Cubic Hf3UN4 from first principles

Hf3UN4 was modelled from UN (Fm-3m) by replacing 75% of the U by Hf in an ordered pattern.

Method
PBEsol: plane-wave DFT, gave the structure
HSE06: hybrid DFT, relaxed for itself
MACE-MPA-0: machine-learned potential, relaxed for itself

Computing times, on virtual CPUs of a shared AMD EPYC server
Method | k-points | One run
PBEsol | 8×8×8 | 24 s on 1 CPU
r2SCAN | 8×8×8 | 18 s on 1 CPU
HSE06 | 7×7×7 | 90 s on 6 CPUs
HISS | 7×7×7 | 2.8 min on 8 CPUs
MACE-MPA-0 | n/a | under 1 s on 1 CPU
One run is the wall time to compute the 8-atom cell from scratch, at fixed geometry with those k-points, plus any analysis of its bands, orbitals and charges, which differs between methods.

Spin-orbit coupling is strong in a 5f shell, and a method leaves it out unless its name or settings say otherwise. Spin-orbit coupling splits 5f bands by about 1 eV, so the gaps, masses and densities of states of a method without it are rough. PBEsol: Without a Hubbard U, the 5f levels lie too near the Fermi level, and PBEsol's volumes for magnetic 5f compounds are typically 4 to 5% below the measured ones. HSE06: A partly filled 5f shell can settle in one of several states, which need not be the lowest, nor the same in every cell. HSE06 tends to make a metal's bands too wide and its moments too large, so a GGA is often nearer to measurement. The density of states is a broadened average over interpolated bands, and can be 20% or more from the value at the Fermi level itself.

Structure
The crystal is cubic (Pm-3m). Its primitive cell in extended XYZ format, in Å:
8
Lattice="0 0 4.582 4.582 0 0 0 4.582 0" pbc="T T T"
N 0 0 0
N 2.291 2.291 0
N 0 2.291 2.291
N 2.291 0 2.291
Hf 2.291 2.291 2.291
Hf 0 0 2.291
Hf 2.291 0 0
U 0 2.291 0

Properties
Property | PBEsol | HSE06 | MACE-MPA-0
Formation energy (eV/atom) | −1.755 | −1.676 | −1.689
Volume per atom (Å³) | 12.03 | 12.10 | 12.41
Bulk modulus (GPa) | 277 | n/a | 251
Density of states within 0.4 eV of E_F (states/eV per atom) | 0.54 | 0.42 | n/a

It has no band gap in PBEsol, and the states at the Fermi level are mainly U f and Hf d. It has none in HSE06 or HISS either. The hybrid HISS in a DFT program disagrees on the density of states within 0.4 eV of E_F, giving 0.27 states/eV per atom.

Stability
At 0 K, PBEsol finds no imaginary vibration at the zone centre. Its PBEsol energy of mixing from UN and HfN in the Fm-3m structure is −15 meV/atom.